Relaxed structures: Cu6TaNbSe8

In Cu6TaNbSe8, one Se atom in 16 (next to 3 Cu and 1 Ta) was replaced by P or Sb. All runs used one cell of 32 atoms, in which the atoms and the lattice relaxed.

Cu6TaNbSe8 (I-4m2), relaxed in r2SCAN:
{"group": "I-4m2", "cell": {"a": 8.011, "c": 11.328}, "sites": [["Cu", "4e", 0, 0, 0.2503], ["Cu", "8g", 0.2497, 0.2497, 0.5], ["Nb", "2b", 0, 0, 0.5], ["Se", "8i", 0, 0.2489, 0.1245], ["Se", "8i", 0, 0.2494, 0.6247], ["Ta", "2a", 0, 0, 0]]}

Cu6TaNbSe8 (I-4m2), relaxed in PBEsol:
{"group": "I-4m2", "cell": {"a": 7.908, "c": 11.182}, "sites": [["Cu", "4e", 0, 0, 0.2502], ["Cu", "8g", 0.2498, 0.2498, 0.5], ["Nb", "2b", 0, 0, 0.5], ["Se", "8i", 0, 0.2522, 0.1261], ["Se", "8i", 0, 0.2523, 0.6261], ["Ta", "2a", 0, 0, 0]]}

Cu6TaNbSe8 (I-4m2), relaxed in HSE06:
{"group": "I-4m2", "cell": {"a": 8.122, "c": 11.489}, "sites": [["Cu", "4e", 0, 0, 0.2505], ["Cu", "8g", 0.2495, 0.2495, 0.5], ["Nb", "2b", 0, 0, 0.5], ["Se", "8i", 0, 0.2442, 0.6221], ["Se", "8i", 0, 0.2443, 0.1222], ["Ta", "2a", 0, 0, 0]]}

P substituting for Se (next to 3 Cu and 1 Ta) in Cu6TaNbSe8 (I-4m2), 1 in 16, relaxed in r2SCAN:
32
Lattice="5.6781 -0.0168 5.6781 5.6345 0 -5.6345 -0.0168 11.3169 -0.0168" pbc="T T T"
Se 4.232 7.082 -4.223
Cu 5.699 11.239 -2.862
Cu 5.641 5.66 -2.813
Se 7.055 1.39 -1.402
Se 4.24 4.243 -1.394
Se 1.411 7.082 -1.403
Se 7.061 7.06 -1.394
Se 4.226 9.883 -1.408
Cu 8.473 -0.007 0.018
Cu 5.65 2.814 0.015
Nb -0.004 5.665 -0.004
Cu 2.821 5.66 0.006
Ta 5.651 5.651 0.017
Cu 8.485 5.665 0.03
Cu 5.64 8.477 0.005
Nb 5.632 11.3 -0.002
Cu 0.067 8.526 0.067
Cu 2.772 11.239 0.064
P 1.33 9.965 1.33
Se 4.232 1.39 1.421
Se 1.403 4.244 1.403
Se 7.062 4.242 1.427
Se 4.24 7.06 1.427
Se 7.046 9.897 1.411
Se 9.893 1.397 1.456
Cu 5.652 -0.007 2.838
Cu 5.664 5.665 2.85
Se 4.242 9.872 4.242
Se 7.09 1.397 4.258
Se 4.259 4.244 4.259
Ta 5.662 -0.012 5.662
Cu 5.665 2.819 5.665

P substituting for Se (next to 3 Cu and 1 Ta) in Cu6TaNbSe8 (I-4m2), 1 in 16, relaxed in PBEsol:
32
Lattice="5.6041 -0.0167 5.6041 5.56 0 -5.56 -0.0167 11.1682 -0.0167" pbc="T T T"
Se 4.16 7.006 -4.151
Se 4.143 1.411 -4.145
Cu 5.566 5.586 -2.775
Cu 5.614 11.1 -2.819
Se 1.414 1.411 -1.417
Se 6.981 1.387 -1.399
Se 4.167 4.168 -1.393
Se 1.409 7.006 -1.4
Se 6.987 6.986 -1.394
Se 4.154 9.736 -1.406
Cu 8.363 -0.007 0.019
Cu 5.576 2.778 0.016
Nb -0.004 5.59 -0.004
Cu 2.785 5.586 0.006
Ta 5.578 5.577 0.018
Cu 8.372 5.592 0.03
Cu 5.565 8.366 0.005
Nb 5.558 11.151 -0.002
Cu 0.057 8.409 0.057
Cu 2.741 11.1 0.054
P 1.332 9.814 1.332
Se 4.161 1.387 1.421
Se 1.401 4.171 1.401
Se 6.988 4.168 1.428
Se 4.166 6.986 1.427
Se 6.97 9.75 1.41
Cu 5.579 -0.007 2.803
Cu 5.59 5.592 2.812
Se 4.188 4.171 4.188
Se 4.169 9.721 4.169
Ta 5.588 -0.013 5.588
Cu 5.592 2.78 5.592

P substituting for Se (next to 3 Cu and 1 Ta) in Cu6TaNbSe8 (I-4m2), 1 in 16, relaxed in HSE06:
32
Lattice="5.7498 -0.0171 5.7498 5.7107 0 -5.7107 -0.0171 11.4739 -0.0171" pbc="T T T"
Se 4.301 1.406 -4.304
Se 4.316 7.153 -4.31
Cu 5.716 5.741 -2.854
Cu 5.772 11.397 -2.898
Se 1.407 1.406 -1.41
Se 7.117 1.385 -1.395
Se 4.32 4.331 -1.39
Se 7.13 7.133 -1.387
Se 1.4 7.153 -1.395
Se 4.309 10.049 -1.401
Cu 8.584 -0.008 0.014
Cu 5.721 2.851 0.01
Nb -0.003 5.745 -0.003
Cu 2.857 5.741 0.005
Ta 5.726 5.73 0.015
Cu 8.598 5.739 0.028
Cu 5.715 8.597 0.005
Nb 5.704 11.461 -0.007
Cu 0.056 8.638 0.056
Cu 2.813 11.397 0.061
P 1.321 10.118 1.321
Se 4.315 1.385 1.407
Se 1.395 4.336 1.395
Se 7.128 4.324 1.418
Se 4.324 7.133 1.419
Se 7.108 10.067 1.398
Cu 5.725 -0.008 2.873
Cu 5.738 5.739 2.887
Se 4.343 4.33 4.343
Se 4.318 10.033 4.318
Ta 5.736 -0.017 5.736
Cu 5.742 2.858 5.742

Sb substituting for Se (next to 3 Cu and 1 Ta) in Cu6TaNbSe8 (I-4m2), 1 in 16, spin-polarized, relaxed in r2SCAN:
32
Lattice="5.7006 0.0135 5.7006 5.6447 0 -5.6447 0.0136 11.3795 0.0136" pbc="T T T"
Cu 5.642 0.062 -2.792
Cu 5.662 5.696 -2.812
Se 7.081 1.44 -1.369
Se 4.266 4.281 -1.379
Se 7.083 7.103 -1.378
Se 4.279 9.986 -1.365
Nb 5.688 0.014 0.044
Cu 8.505 0.014 0.037
Cu 2.853 0.062 -0.002
Cu 5.682 2.857 0.038
Cu 2.832 5.696 0.017
Ta 5.674 5.692 0.03
Cu 8.512 5.698 0.04
Cu 5.689 8.544 0.044
Se 4.275 1.44 1.437
Se 9.922 1.442 1.446
Se 1.411 4.271 1.411
Se 7.088 4.288 1.443
Se 4.267 7.103 1.438
Se 9.932 7.106 1.458
Se 7.103 9.969 1.459
Sb 1.567 9.821 1.567
Cu 5.681 0.014 2.861
Cu 5.685 5.698 2.867
Se 7.09 1.442 4.278
Se 4.281 4.28 4.281
Se 7.103 7.106 4.287
Se 4.288 9.977 4.288
Cu 5.694 2.863 5.694
Nb 5.695 5.687 5.695
Cu 5.7 8.542 5.7
Ta 5.705 11.39 5.705

Sb substituting for Se (next to 3 Cu and 1 Ta) in Cu6TaNbSe8 (I-4m2), 1 in 16, spin-polarized, relaxed in PBEsol:
32
Lattice="5.6211 0.0138 5.6211 5.5708 0 -5.5708 0.0138 11.2266 0.0138" pbc="T T T"
Cu 5.565 0.063 -2.755
Cu 5.586 5.62 -2.776
Se 7.005 1.435 -1.37
Se 4.19 4.205 -1.381
Se 7.005 7.032 -1.385
Se 4.205 9.834 -1.366
Nb 5.612 0.013 0.041
Cu 8.394 0.011 0.033
Cu 2.816 0.063 -0.006
Cu 5.606 2.819 0.035
Cu 2.795 5.62 0.016
Ta 5.597 5.62 0.026
Cu 8.395 5.626 0.033
Cu 5.612 8.429 0.041
Se 4.201 1.435 1.434
Se 9.769 1.441 1.438
Se 1.408 4.195 1.408
Se 7.01 4.216 1.439
Se 4.186 7.032 1.434
Se 9.782 7.029 1.451
Se 7.026 9.817 1.455
Sb 1.576 9.665 1.576
Cu 5.604 0.011 2.823
Cu 5.604 5.626 2.824
Se 7.009 1.441 4.198
Se 4.203 4.207 4.203
Se 7.022 7.029 4.211
Se 4.21 9.821 4.21
Cu 5.614 2.822 5.614
Nb 5.616 5.611 5.616
Cu 5.618 8.423 5.618
Ta 5.628 11.235 5.628
